Relaxed structures: Zn2Si3O8

One point defect at a time was put into Zn2Si3O8: O vacancy (next to 1 Si); O vacancy (next to 3 Si and 1 Zn); Si interstitial. The perfect cell has 39 atoms. Its lattice was held, and the atoms relaxed.

Zn2Si3O8 (C2/m), relaxed in HSE06:
{"group": "C2/m", "cell": {"a": 12.297, "b": 2.75, "c": 9.166, "beta": 126.38}, "sites": [["O", "4i", 0.0573, 0.5, 0.9372], ["O", "4i", 0.133, 0, 0.6787], ["O", "4i", 0.1578, 0, 0.2271], ["O", "4i", 0.1587, 0.5, 0.4643], ["Si", "2a", 0, 0, 0], ["Si", "4i", 0.2446, 0, 0.634], ["Zn", "4i", 0.0537, 0.5, 0.726]]}

Zn2Si3O8 (C2/m), relaxed in PBEsol:
{"group": "C2/m", "cell": {"a": 12.303, "b": 2.758, "c": 9.174, "beta": 126.27}, "sites": [["O", "4i", 0.0575, 0.5, 0.9366], ["O", "4i", 0.1313, 0, 0.6785], ["O", "4i", 0.158, 0.5, 0.4638], ["O", "4i", 0.1585, 0, 0.2267], ["Si", "2a", 0, 0, 0], ["Si", "4i", 0.2437, 0, 0.6342], ["Zn", "4i", 0.0518, 0.5, 0.7247]]}

Zn2Si3O8 (C2/m), relaxed in r2SCAN:
{"group": "C2/m", "cell": {"a": 12.284, "b": 2.75, "c": 9.181, "beta": 126.44}, "sites": [["O", "4i", 0.058, 0.5, 0.9378], ["O", "4i", 0.1323, 0, 0.6787], ["O", "4i", 0.1579, 0, 0.2272], ["O", "4i", 0.1582, 0.5, 0.464], ["Si", "2a", 0, 0, 0], ["Si", "4i", 0.2439, 0, 0.634], ["Zn", "4i", 0.0531, 0.5, 0.7263]]}

Zn2Si3O8 (C2/m), relaxed in r2SCAN+rVV10:
{"group": "C2/m", "cell": {"a": 12.219, "b": 2.747, "c": 9.186, "beta": 126.58}, "sites": [["O", "4i", 0.0599, 0.5, 0.9399], ["O", "4i", 0.1321, 0, 0.6786], ["O", "4i", 0.1573, 0, 0.2278], ["O", "4i", 0.1575, 0.5, 0.4635], ["Si", "2a", 0, 0, 0], ["Si", "4i", 0.2438, 0, 0.6334], ["Zn", "4i", 0.0542, 0.5, 0.7284]]}

A neutral O vacancy (next to 1 Si) in Zn2Si3O8 (C2/m), 39-atom cell, relaxed in HSE06:
38
Lattice="6.1484 4.1247 0.0018 -6.1484 4.1247 -0.0018 0.7093 4.1247 7.38" pbc="T T T"
O -1.05 1.375 0.442
O -1.05 4.124 0.442
O -1.055 6.875 0.449
O 0.694 2.75 1.671
O 0.679 5.502 1.668
O 0.679 8.247 1.668
Zn -2.179 4.113 1.98
Zn 3.969 5.511 1.982
Zn -2.161 6.875 2.004
O 2.754 4.127 2.345
O -3.394 5.497 2.343
O 2.745 6.875 2.414
Si 1.147 4.138 2.686
Si -5.002 5.486 2.684
Si 1.123 6.875 2.731
O -0.648 4.077 3.444
O 5.5 5.548 3.446
O -0.637 6.875 3.426
O 1.211 5.479 3.925
O -4.868 6.875 3.936
O 1.211 8.27 3.925
Si 5.772 6.875 4.646
Si -0.452 5.501 4.668
Si -0.452 8.248 4.668
O -2.074 5.462 5.038
O -2.074 8.287 5.038
Zn -3.294 6.875 5.336
Zn 3.207 5.736 5.552
Zn 3.207 8.013 5.552
O -0.039 4.099 5.697
O -0.017 6.875 5.691
O -0.039 9.65 5.697
O 1.753 5.486 6.89
O 1.753 8.263 6.89
O 1.749 10.999 6.903
Si 0.721 6.875 7.349
Si -5.431 8.249 7.372
Si 0.718 9.625 7.373

A neutral O vacancy (next to 1 Si) in Zn2Si3O8 (C2/m), 39-atom cell, relaxed in PBEsol:
38
Lattice="6.1514 4.1366 0.007 -6.1514 4.1366 -0.007 0.716 4.1366 7.3975" pbc="T T T"
O -1.046 1.379 0.45
O -1.046 4.136 0.45
O -1.054 6.894 0.458
O 0.712 2.758 1.674
O 0.701 5.519 1.674
O 0.701 8.27 1.674
Zn -2.164 4.127 1.983
Zn 3.987 5.525 1.99
Zn -2.147 6.894 2.011
O 2.782 4.139 2.369
O -3.37 5.513 2.362
O 2.777 6.894 2.441
Si 1.162 4.147 2.701
Si -4.989 5.505 2.694
Si 1.142 6.894 2.743
O -0.648 4.098 3.445
O -0.637 6.894 3.434
O 5.503 5.554 3.452
O 1.232 5.498 3.953
O -4.869 6.894 3.952
O 1.232 8.291 3.953
Si -0.464 5.516 4.684
Si 5.74 6.894 4.671
Si -0.464 8.273 4.684
O -2.099 5.472 5.048
O -2.098 8.317 5.048
Zn -3.304 6.894 5.336
Zn 3.161 5.763 5.493
Zn 3.161 8.026 5.493
O -0.05 4.113 5.718
O -0.032 6.894 5.713
O -0.05 9.676 5.718
O 1.769 5.504 6.894
O 1.769 8.284 6.894
O 1.764 11.031 6.916
Si 0.736 6.894 7.368
Si -5.422 8.273 7.385
Si 0.729 9.652 7.392

A neutral O vacancy (next to 1 Si) in Zn2Si3O8 (C2/m), 39-atom cell, relaxed in r2SCAN:
38
Lattice="6.1419 4.1245 -0.0077 -6.1419 4.1245 0.0077 0.6972 4.1245 7.3852" pbc="T T T"
O -1.05 1.375 0.442
O -1.05 4.124 0.442
O -1.055 6.874 0.451
O 0.697 2.75 1.673
O 0.683 5.501 1.672
O 0.683 8.247 1.672
Zn -2.173 4.113 1.975
Zn 3.969 5.511 1.967
Zn -2.154 6.874 2.003
O 2.761 4.127 2.355
O -3.38 5.497 2.363
O 2.753 6.874 2.421
Si 1.152 4.137 2.692
Si -4.99 5.487 2.7
Si 1.128 6.874 2.736
O -0.659 4.083 3.444
O 5.483 5.541 3.437
O -0.645 6.874 3.431
O 1.215 5.48 3.937
O 1.215 8.268 3.937
O -4.871 6.874 3.953
Si 5.739 6.874 4.643
Si -0.471 5.5 4.675
Si -0.471 8.249 4.675
O -2.094 5.458 5.05
O -2.094 8.29 5.05
Zn -3.306 6.874 5.349
Zn 3.163 5.745 5.512
Zn 3.163 8.003 5.512
O -0.051 4.099 5.704
O -0.032 6.874 5.699
O -0.051 9.649 5.704
O 1.748 5.486 6.892
O 1.748 8.263 6.892
O 1.744 10.999 6.912
Si 0.714 6.874 7.354
Si -5.433 8.249 7.386
Si 0.709 9.624 7.379

A neutral O vacancy (next to 1 Si) in Zn2Si3O8 (C2/m), 39-atom cell, relaxed in r2SCAN+rVV10:
38
Lattice="6.1097 4.1199 -0.0279 -6.1097 4.1199 0.0279 0.6692 4.1199 7.3735" pbc="T T T"
O -1.051 1.374 0.432
O -1.051 4.12 0.432
O -1.059 6.867 0.443
O 0.681 2.747 1.673
O 0.669 5.495 1.676
O 0.669 8.238 1.676
Zn 3.938 5.503 1.931
Zn -2.172 4.11 1.959
Zn -2.151 6.867 1.994
O 2.743 4.122 2.352
O -3.367 5.491 2.38
O 2.738 6.867 2.418
Si 1.136 4.13 2.694
Si -4.974 5.483 2.722
Si 1.115 6.867 2.735
O -0.669 4.083 3.437
O 5.44 5.53 3.409
O -0.653 6.867 3.427
O 1.208 5.474 3.94
O 1.208 8.259 3.94
O -4.858 6.867 3.971
Si 5.676 6.867 4.619
Si -0.484 5.493 4.67
Si -0.484 8.24 4.67
O -2.104 5.453 5.047
O -2.104 8.28 5.047
Zn -3.308 6.867 5.365
Zn 3.113 5.737 5.475
Zn 3.113 7.996 5.475
O -0.063 4.095 5.695
O -0.043 6.867 5.69
O -0.063 9.638 5.695
O 1.729 5.479 6.887
O 1.729 8.254 6.887
O 1.725 10.986 6.914
Si 0.691 6.867 7.344
Si -5.426 8.24 7.395
Si 0.683 9.613 7.367

A neutral O vacancy (next to 3 Si and 1 Zn) in Zn2Si3O8 (C2/m), 39-atom cell, relaxed in HSE06:
38
Lattice="6.1484 4.1247 0.0018 -6.1484 4.1247 -0.0018 0.7093 4.1247 7.38" pbc="T T T"
Si 0.041 2.771 0.004
Si 0.041 5.479 0.004
Si 0 8.249 0.01
O -1.021 1.377 0.488
O -1.025 4.125 0.478
O -1.021 6.872 0.488
O 0.728 2.753 1.694
O 0.728 5.496 1.694
O 0.746 8.249 1.727
Zn -2.123 4.125 2.021
Zn 4.006 5.488 2.016
Zn -2.143 6.887 2.014
O 2.782 4.125 2.411
O -3.361 5.501 2.373
O 2.787 6.874 2.375
Si 1.165 4.125 2.736
Si -4.977 5.513 2.715
Si 1.171 6.861 2.717
O -0.558 4.125 3.425
O -0.527 6.931 3.458
O -0.527 9.568 3.458
O 1.281 5.496 3.977
O -4.868 6.878 3.975
Si -0.461 5.488 4.697
Si 5.688 6.887 4.698
Si -0.505 8.249 4.728
Zn 2.561 8.249 4.789
O -2.086 5.448 4.951
O 4.063 6.926 4.953
O -2.101 8.249 5.047
Zn 2.887 5.561 5.427
Zn -3.262 6.813 5.425
O -0.005 4.125 5.723
O -0.026 6.873 5.722
O -0.026 9.626 5.722
O 1.758 5.496 6.939
O 1.764 8.249 6.863
O 1.758 11.003 6.939

A neutral O vacancy (next to 3 Si and 1 Zn) in Zn2Si3O8 (C2/m), 39-atom cell, relaxed in PBEsol:
38
Lattice="6.1514 4.1366 0.007 -6.1514 4.1366 -0.007 0.716 4.1366 7.3975" pbc="T T T"
Si 0.044 2.779 0.005
Si 0.044 5.494 0.005
Si 0.003 8.273 0.01
O -1.022 1.382 0.494
O -1.025 4.137 0.485
O -1.022 6.892 0.494
O 0.743 2.761 1.697
O 0.743 5.512 1.697
O 0.762 8.273 1.732
Zn -2.106 4.137 2.036
Zn 4.034 5.5 2.039
Zn -2.117 6.91 2.032
O 2.809 4.137 2.427
O -3.337 5.52 2.369
O 2.815 6.89 2.376
Si 1.182 4.137 2.742
Si -4.959 5.528 2.721
Si 1.192 6.882 2.728
O -0.562 4.137 3.431
O -0.531 6.95 3.464
O -0.531 9.596 3.464
O 1.292 5.511 3.993
O -4.86 6.899 3.986
Si -0.475 5.503 4.709
Si 5.676 6.907 4.716
Si -0.518 8.273 4.747
Zn 2.537 8.273 4.781
O -2.11 5.457 4.959
O 4.041 6.953 4.966
O -2.124 8.273 5.057
Zn 2.869 5.581 5.42
Zn -3.282 6.829 5.413
O -0.012 4.137 5.74
O -0.037 6.891 5.74
O -0.037 9.656 5.74
O 1.777 8.273 6.866
O 1.772 5.512 6.951
O 1.772 11.035 6.951

A neutral O vacancy (next to 3 Si and 1 Zn) in Zn2Si3O8 (C2/m), 39-atom cell, relaxed in r2SCAN:
38
Lattice="6.1419 4.1245 -0.0077 -6.1419 4.1245 0.0077 0.6972 4.1245 7.3852" pbc="T T T"
Si 0.045 2.772 0.005
Si 0.045 5.477 0.005
Si 0 8.249 0.011
O -1.025 1.377 0.487
O -1.026 4.125 0.476
O -1.025 6.872 0.487
O 0.727 2.753 1.697
O 0.727 5.497 1.697
O 0.746 8.249 1.731
Zn -2.115 4.125 2.02
Zn 4.012 5.484 2.011
Zn -2.13 6.889 2.019
O 2.786 4.125 2.413
O -3.349 5.503 2.374
O 2.793 6.87 2.366
Si 1.169 4.125 2.738
Si -4.964 5.511 2.728
Si 1.178 6.862 2.721
O -0.568 4.125 3.428
O -0.537 6.932 3.463
O -0.537 9.566 3.463
O 1.28 5.494 3.982
O -4.862 6.879 3.99
Si -0.478 5.487 4.702
Si 5.664 6.886 4.694
Si -0.53 8.249 4.738
Zn 2.54 8.249 4.765
O -2.103 5.447 4.958
O 4.038 6.927 4.95
O -2.125 8.249 5.056
Zn 2.86 5.565 5.425
Zn -3.281 6.808 5.433
O -0.016 4.125 5.728
O -0.04 6.873 5.728
O -0.04 9.625 5.728
O 1.751 5.495 6.947
O 1.76 8.249 6.868
O 1.751 11.003 6.947

A neutral O vacancy (next to 3 Si and 1 Zn) in Zn2Si3O8 (C2/m), 39-atom cell, relaxed in r2SCAN+rVV10:
38
Lattice="6.1097 4.1199 -0.0279 -6.1097 4.1199 0.0279 0.6692 4.1199 7.3735" pbc="T T T"
Si 0.047 2.769 0.004
Si 0.047 5.471 0.004
Si 0.001 8.24 0.013
O -1.03 1.377 0.474
O -1.031 4.12 0.463
O -1.03 6.863 0.474
O 0.708 2.75 1.697
O 0.708 5.49 1.697
O 0.723 8.24 1.73
Zn -2.114 4.12 2.007
Zn 3.981 5.479 1.979
Zn -2.129 6.88 2.007
O 2.768 4.12 2.405
O -3.339 5.496 2.385
O 2.771 6.864 2.357
Si 1.154 4.12 2.736
Si -4.95 5.505 2.747
Si 1.16 6.855 2.719
O -0.584 4.12 3.424
O -0.552 6.922 3.455
O -0.552 9.557 3.455
O 1.265 5.488 3.978
O -4.844 6.872 4.006
Si -0.49 5.48 4.695
Si 5.62 6.879 4.668
Si -0.539 8.24 4.727
Zn 2.506 8.24 4.753
O 3.998 6.921 4.937
O -2.112 5.438 4.965
O -2.131 8.24 5.055
Zn 2.831 5.558 5.424
Zn -3.278 6.801 5.452
O -0.021 4.12 5.717
O -0.047 6.865 5.716
O -0.047 9.615 5.716
O 1.732 5.489 6.949
O 1.741 8.24 6.863
O 1.732 10.991 6.949

A neutral Si interstitial in Zn2Si3O8 (C2/m), 39-atom cell, relaxed in HSE06:
40
Lattice="6.1484 4.1247 0.0018 -6.1484 4.1247 -0.0018 0.7093 4.1247 7.38" pbc="T T T"
O -0.849 4.111 0.398
O -1.098 6.798 0.431
O 4.882 5.216 0.69
Si 3.263 5.502 0.855
Zn -2.782 4.213 0.964
O 0.779 2.761 1.56
O 0.754 5.512 1.564
O 0.787 8.228 1.606
O 2.816 4.252 2.035
Zn -2.083 6.829 2.127
O 2.888 6.725 2.164
O -3.324 5.445 2.362
Si 1.089 4.118 2.624
Si -4.945 5.535 2.634
Si 1.165 6.864 2.613
O -0.482 6.863 3.335
O -0.524 4.145 3.396
O 5.701 5.504 3.378
Zn 3.469 5.49 3.657
O 1.355 2.808 3.812
O 1.38 5.5 3.804
O 1.38 8.185 3.859
Si -0.413 5.488 4.603
Si 5.84 6.906 4.59
Si -0.332 8.248 4.567
O -1.984 8.24 4.781
O -2.012 5.619 4.91
O 4.15 6.793 4.993
Zn 2.957 8.329 5.105
O 0.042 6.896 5.635
O 0.08 9.614 5.62
O -0.035 4.143 5.669
Zn -2.612 6.911 6.296
Zn -2.519 9.547 6.415
O 1.917 8.289 6.764
O 1.642 11.053 6.825
O 1.548 5.524 6.91
Si 0.905 7.019 7.25
Si 0.741 9.659 7.284
Si 6.754 8.226 7.367

A neutral Si interstitial in Zn2Si3O8 (C2/m), 39-atom cell, relaxed in PBEsol:
40
Lattice="6.1514 4.1366 0.007 -6.1514 4.1366 -0.007 0.716 4.1366 7.3975" pbc="T T T"
O -0.869 4.127 0.431
O -1.096 6.846 0.434
O -1.204 1.211 0.643
Si 3.274 5.536 0.836
Zn -2.795 4.223 0.938
O 0.797 2.76 1.568
O 0.767 5.526 1.564
O 0.792 8.255 1.607
O 2.859 4.267 2.041
Zn -2.081 6.84 2.115
O 2.91 6.755 2.164
O -3.297 5.443 2.359
Si 1.105 4.127 2.632
Si -4.927 5.547 2.645
Si 1.177 6.883 2.621
O -0.491 6.879 3.339
O -0.531 4.152 3.4
O 5.697 5.517 3.39
Zn 3.471 5.511 3.67
O 1.393 5.515 3.813
O -4.776 6.947 3.824
O 1.391 8.208 3.876
Si -0.436 5.499 4.612
Si 5.841 6.923 4.608
Si -0.343 8.268 4.582
O -2.009 8.258 4.791
O -2.048 5.634 4.917
O 4.139 6.809 5.02
Zn 2.949 8.34 5.171
O 0.073 9.637 5.64
O -0.038 4.156 5.686
O 0.021 6.906 5.655
Zn -2.602 6.945 6.311
Zn -2.526 9.572 6.428
O 1.892 8.293 6.794
O 1.659 11.075 6.827
O 1.599 5.532 6.896
Si 0.858 6.994 7.294
Si 0.749 9.674 7.303
Si 6.791 8.255 7.377

A neutral Si interstitial in Zn2Si3O8 (C2/m), 39-atom cell, relaxed in r2SCAN:
40
Lattice="6.1419 4.1245 -0.0077 -6.1419 4.1245 0.0077 0.6972 4.1245 7.3852" pbc="T T T"
O -0.852 4.11 0.402
O -1.1 6.807 0.428
O 4.898 5.244 0.673
Si 3.275 5.515 0.851
Zn -2.783 4.217 0.952
O 0.782 2.756 1.561
O 0.751 5.513 1.564
O 0.788 8.227 1.604
O 2.824 4.253 2.029
Zn -2.085 6.823 2.117
O 2.895 6.73 2.162
O -3.311 5.435 2.371
Si 1.088 4.116 2.625
Si -4.934 5.532 2.648
Si 1.165 6.864 2.615
O -0.494 6.862 3.335
O -0.537 4.144 3.394
O 5.682 5.502 3.369
Zn 3.451 5.486 3.664
O 1.354 2.806 3.818
O 1.379 5.499 3.805
O 1.375 8.184 3.864
Si -0.439 5.488 4.605
Si 5.821 6.905 4.584
Si -0.35 8.246 4.573
O -2.004 8.235 4.797
O -2.039 5.623 4.915
O 4.129 6.792 4.996
Zn 2.939 8.325 5.12
O 0.025 6.892 5.64
O 0.068 9.611 5.625
O -0.051 4.145 5.673
Zn -2.611 6.91 6.325
Zn -2.533 9.547 6.43
O 1.904 8.283 6.771
O 1.633 11.052 6.823
O 1.552 5.521 6.903
Si 0.889 7.01 7.257
Si 0.727 9.658 7.288
Si 6.744 8.229 7.356

A neutral Si interstitial in Zn2Si3O8 (C2/m), 39-atom cell, relaxed in r2SCAN+rVV10:
40
Lattice="6.1097 4.1199 -0.0279 -6.1097 4.1199 0.0279 0.6692 4.1199 7.3735" pbc="T T T"
O -0.854 4.103 0.403
O -1.107 6.804 0.418
O 4.88 5.257 0.645
Si 3.252 5.512 0.829
Zn -2.775 4.21 0.964
O 0.773 2.749 1.563
O 0.734 5.508 1.563
O 0.774 8.217 1.602
O 2.807 4.251 2.015
O 2.876 6.725 2.149
Zn -2.085 6.815 2.105
O -3.293 5.422 2.388
Si 1.075 4.11 2.621
Si 1.152 6.857 2.611
Si -4.913 5.523 2.668
O 5.635 5.495 3.342
O -0.508 6.855 3.329
O -0.553 4.137 3.384
Zn 3.427 5.483 3.642
O 1.363 5.492 3.801
O -4.766 6.922 3.847
O 1.359 8.174 3.86
Si -0.457 5.481 4.595
Si 5.777 6.897 4.558
Si -0.364 8.234 4.567
O -2.016 8.223 4.796
O -2.054 5.619 4.908
O 4.09 6.784 4.978
Zn 2.908 8.313 5.129
O 0.009 6.882 5.632
O 0.054 9.596 5.615
O -0.067 4.143 5.662
Zn -2.62 6.913 6.313
Zn -2.538 9.544 6.432
O 1.875 8.268 6.771
O 1.603 11.038 6.814
O 1.533 5.512 6.89
Si 0.854 6.992 7.252
Si 6.688 8.221 7.322
Si 0.698 9.644 7.278
